Relaxed structures: Ca2HfNb3Ir4

Hydrostatic pressure was applied to Ca2HfNb3Ir4. The atoms and the lattice relaxed at each pressure.

Ca2HfNb3Ir4 (C222), at 2 GPa, relaxed in r2SCAN (VASP):
{"group": "C222", "cell": {"a": 6.289, "b": 10.439, "c": 6.29}, "sites": [["Ca", "4k", 0.25, 0.25, 0.7526], ["Hf", "2c", 0, 0.5, 0.5], ["Ir", "8l", 0.2442, 0.1274, 0.2438], ["Nb", "2a", 0, 0, 0], ["Nb", "2b", 0, 0.5, 0], ["Nb", "2d", 0, 0, 0.5]]}

Ca2HfNb3Ir4 (C222), at 2 GPa, relaxed in PBEsol (VASP):
{"group": "C222", "cell": {"a": 6.248, "b": 10.369, "c": 6.248}, "sites": [["Ca", "4k", 0.25, 0.25, 0.7528], ["Hf", "2c", 0, 0.5, 0.5], ["Ir", "8l", 0.2441, 0.1271, 0.2438], ["Nb", "2a", 0, 0, 0], ["Nb", "2b", 0, 0.5, 0], ["Nb", "2d", 0, 0, 0.5]]}

Ca2HfNb3Ir4 (C222), at 4 GPa, relaxed in r2SCAN (VASP):
{"group": "C222", "cell": {"a": 6.264, "b": 10.395, "c": 6.266}, "sites": [["Ca", "4k", 0.25, 0.25, 0.7524], ["Hf", "2c", 0, 0.5, 0.5], ["Ir", "8l", 0.2443, 0.1276, 0.2439], ["Nb", "2a", 0, 0, 0], ["Nb", "2b", 0, 0.5, 0], ["Nb", "2d", 0, 0, 0.5]]}

Ca2HfNb3Ir4 (C222), at 4 GPa, relaxed in PBEsol (VASP):
{"group": "C222", "cell": {"a": 6.224, "b": 10.326, "c": 6.224}, "sites": [["Ca", "4k", 0.25, 0.25, 0.7474], ["Hf", "2a", 0, 0, 0], ["Ir", "8l", 0.2442, 0.3726, 0.2561], ["Nb", "2b", 0, 0.5, 0], ["Nb", "2c", 0, 0.5, 0.5], ["Nb", "2d", 0, 0, 0.5]]}

Ca2HfNb3Ir4 (C222), at 6 GPa, relaxed in r2SCAN (VASP):
{"group": "C222", "cell": {"a": 6.241, "b": 10.354, "c": 6.242}, "sites": [["Ca", "4k", 0.25, 0.25, 0.7479], ["Hf", "2a", 0, 0, 0], ["Ir", "8l", 0.2443, 0.3721, 0.256], ["Nb", "2b", 0, 0.5, 0], ["Nb", "2c", 0, 0.5, 0.5], ["Nb", "2d", 0, 0, 0.5]]}

Ca2HfNb3Ir4 (C222), at 6 GPa, relaxed in PBEsol (VASP):
{"group": "C222", "cell": {"a": 6.201, "b": 10.287, "c": 6.201}, "sites": [["Ca", "4k", 0.25, 0.25, 0.7523], ["Hf", "2c", 0, 0.5, 0.5], ["Ir", "8l", 0.2442, 0.1276, 0.244], ["Nb", "2a", 0, 0, 0], ["Nb", "2b", 0, 0.5, 0], ["Nb", "2d", 0, 0, 0.5]]}
